Relaxed structures: TiS2

In TiS2, every Ti atom was replaced by Zr, Sn or Hf. Each began in the structure of TiS2, and the atoms and the lattice relaxed within its symmetry.

ZrS2 (Fd-3m), relaxed in LDA (ABINIT):
{"group": "Fd-3m", "origin": 2, "cell": {"a": 10.18}, "sites": [["S", "32e", 0.0011, 0.0011, 0.2489], ["Zr", "16c", 0, 0, 0]]}

HfS2 (Fd-3m), relaxed in LDA (ABINIT):
{"group": "Fd-3m", "origin": 2, "cell": {"a": 10.065}, "sites": [["Hf", "16c", 0, 0, 0], ["S", "32e", 0.001, 0.001, 0.249]]}

ZrS2 (Fd-3m), held on the lattice of TiS2, relaxed in r2SCAN (VASP):
{"group": "Fd-3m", "origin": 2, "cell": {"a": 9.809}, "sites": [["S", "32e", 0.0055, 0.0055, 0.7445], ["Zr", "16c", 0, 0, 0]]}

ZrS2 (Fd-3m), held on the lattice of TiS2, relaxed in PBEsol (VASP):
{"group": "Fd-3m", "origin": 2, "cell": {"a": 9.612}, "sites": [["S", "32e", 0.0088, 0.0088, 0.7412], ["Zr", "16c", 0, 0, 0]]}

ZrS2 (Fd-3m), held on the lattice of TiS2, relaxed in LDA (ABINIT):
{"group": "Fd-3m", "origin": 2, "cell": {"a": 9.501}, "sites": [["S", "32e", 0.01, 0.01, 0.74], ["Zr", "16c", 0, 0, 0]]}
